Relaxed structures: MgSiO3

In MgSiO3, every O atom was replaced by S or Se. Each began in the structure of MgSiO3, and the atoms and the lattice relaxed within its symmetry.

MgSiO3 (R-3), relaxed in LDA (ABINIT):
{"group": "R-3", "cell": {"a": 4.694, "c": 13.417}, "sites": [["Mg", "6c", 0, 0, 0.3596], ["O", "18f", 0.0118, 0.6308, 0.4261], ["Si", "6c", 0, 0, 0.1577]]}

MgSiS3 (R-3), relaxed in LDA (ABINIT):
{"group": "R-3", "cell": {"a": 5.952, "c": 16.806}, "sites": [["Mg", "6c", 0, 0, 0.3572], ["S", "18f", 0.0148, 0.6365, 0.4229], ["Si", "6c", 0, 0, 0.16]]}

MgSiSe3 (R-3), relaxed in PBEsol (VASP):
{"group": "R-3", "cell": {"a": 6.376, "c": 17.896}, "sites": [["Mg", "6c", 0, 0, 0.3576], ["Se", "18f", 0.0161, 0.3786, 0.4215], ["Si", "6c", 0, 0, 0.1601]]}
